Relaxed structures: WFeCo2P2

Biaxial strain was applied to WFeCo2P2 in the (001) plane. Positive strain is tensile. Indices refer to the conventional cell of the ordered crystal (Pmc21). The atoms and the rest of the lattice relaxed, so that the only stress is the imposed one.

WFeCo2P2 (Pmc21), -1.5% biaxial strain in the (001) plane, spin-polarized, relaxed in PBE (VASP):
{"group": "Pmc2_1", "cell": {"a": 3.544, "b": 6.563, "c": 5.925}, "sites": [["Co", "2a", 0, 0.3128, 0.3601], ["Co", "2b", 0.5, 0.1829, 0.6384], ["Fe", "2a", 0, 0.0858, 0.9644], ["P", "2a", 0, 0.3639, 0.7346], ["P", "2b", 0.5, 0.1187, 0.2702], ["W", "2b", 0.5, 0.4144, 0.0324]]}

WFeCo2P2 (Pmc21), -3% biaxial strain in the (001) plane, spin-polarized, relaxed in PBE (VASP):
{"group": "Pmc2_1", "cell": {"a": 3.49, "b": 6.463, "c": 6.03}, "sites": [["Co", "2a", 0, 0.3126, 0.3605], ["Co", "2b", 0.5, 0.1843, 0.6376], ["Fe", "2a", 0, 0.085, 0.9626], ["P", "2a", 0, 0.3649, 0.7334], ["P", "2b", 0.5, 0.1173, 0.2735], ["W", "2b", 0.5, 0.4114, 0.0324]]}

WFeCo2P2 (Pmc21), -4.5% biaxial strain in the (001) plane, spin-polarized, relaxed in PBE (VASP):
{"group": "Pmc2_1", "cell": {"a": 3.436, "b": 6.363, "c": 6.152}, "sites": [["Co", "2a", 0, 0.3127, 0.3614], ["Co", "2b", 0.5, 0.1854, 0.6365], ["Fe", "2a", 0, 0.0842, 0.9607], ["P", "2a", 0, 0.3663, 0.7324], ["P", "2b", 0.5, 0.1162, 0.2765], ["W", "2b", 0.5, 0.4078, 0.0324]]}

WFeCo2P2 (Pmc21), -4.5% biaxial strain in the (001) plane, other dimensions held, spin-polarized, relaxed in PBE (VASP):
{"group": "Pmc2_1", "cell": {"a": 3.436, "b": 6.363, "c": 5.83}, "sites": [["Co", "2a", 0, 0.3107, 0.359], ["Co", "2b", 0.5, 0.1835, 0.6377], ["Fe", "2a", 0, 0.0833, 0.9661], ["P", "2a", 0, 0.3631, 0.7349], ["P", "2b", 0.5, 0.1167, 0.2709], ["W", "2b", 0.5, 0.4141, 0.0313]]}
